Tetragonal VNbMoMn from first principles

This crystal was derived from VWMoMn (F-43m) by rearranging the V and W atoms into a pattern of space group P42/mmc, then replacing W by Nb.

We optimised the atoms and lattice with plane-wave PBEsol in GPAW, keeping the symmetry. For comparison we relaxed it with the machine-learned potential SevenNet-l3i5 and r2SCAN (VASP).

Computing times, on virtual CPUs of a shared AMD EPYC server
Method | k-points | One run
PBEsol (GPAW) | 9×9×6 | 2.6 min on 6 CPUs
r2SCAN (VASP) | 9×9×6 | not given
SevenNet-l3i5 | n/a | under 1 s on 1 CPU
One run is the wall time to compute the 8-atom cell from scratch, at fixed geometry with those k-points, plus any analysis of its bands, orbitals and charges, which differs between methods.

The properties listed below are for a state with no moment on Mn. The formation energy's elemental references include antiferromagnetic fcc Mn. The density of states is a broadened average over interpolated bands, and can be 20% or more from the value at the Fermi level itself. A review of the runs doubts the density of states, volume per atom and formation energy from r2SCAN (VASP), as a missing or small moment may come from starting with too little spin, or none.

Tetragonal, P42/mmc (No. 131), with a = 4.290 Å, c = 6.093 Å
V 2e (0, 0, 1/4)
Nb 2f (1/2, 1/2, 1/4)
Mn 2d (1/2, 0, 0)
Mo 2c (0, 1/2, 0)

Method | Formation energy (eV/atom) | Volume per atom (Å³) | Bulk modulus (GPa) | Density of states at E_F (states/eV per atom)
PBEsol | −0.098 | 14.01 | n/a | 0.67
SevenNet-l3i5 | −0.032 | 14.69 | 195 | n/a
r2SCAN | 0.013 | 14.31 | n/a | 0.70

It has no band gap in PBEsol, and the states at the Fermi level are mainly Mn d and Mo d.

At 0 K, SevenNet-l3i5 finds a vibration that is very soft or unstable.